Computed properties of W2Ta2STe7 (Cm)

This crystal was built from W2Mo2STe7 (Cm; itself made from MoTe2 by substitution) by replacing Mo by Ta.

How was it computed?
Structure relaxed by rev-vdW-DF2 in the program VASP. Also run on that structure: r2SCAN (VASP).

Computing times, on virtual CPUs of a shared server
Method | k-points | One run
rev-vdW-DF2 (VASP) | 9×5×9 | 2.5 min on 16 CPUs
r2SCAN (VASP) | 9×5×9 | 6.1 min on 12 CPUs
One run is the wall time to compute the 12-atom cell from scratch, at fixed geometry with those k-points, plus any analysis of its bands, orbitals and charges, which differs between methods.

The density of states is a broadened average over interpolated bands, and can be 20% or more from the value at the Fermi level itself. The orbitals' densities at the program's own Fermi level add up to more than the rev-vdW-DF2 density of states. Two such values in three are over 10% too low, and some by half. The formation energy's elemental references include the S8 molecule.

What does the calculation predict?
Property | rev-vdW-DF2 | r2SCAN
Formation energy (eV/atom) | −0.266 | n/a
Volume per atom (Å³) | 25.27 | n/a
Density of states within 0.4 eV of E_F (states/eV per atom) | 0.51 | 0.46

It has no band gap in rev-vdW-DF2, and the states at the Fermi level are mainly W d, Ta d and Te p.

Where are the atoms?
The crystal is monoclinic (Cm). Its primitive cell in POSCAR format:
W2Ta2STe7
1.0
0 3.5568 0
-1.2733 0 6.0348
14.1617 -1.7784 -0.1697
S Ta Te W
1 2 7 2
Direct
0.0689 0.3947 0.1377
0.3757 0.6926 0.7514
0.1208 0.7645 0.2417
0.8066 0.471 0.6131
0.192 0.5219 0.3839
0.9449 0.608 0.8898
0.311 0.9789 0.622
0.5569 0.901 0.1138
0.6858 0.024 0.3716
0.4401 0.1096 0.8802
0.622 0.3104 0.2441
0.8754 0.2234 0.7507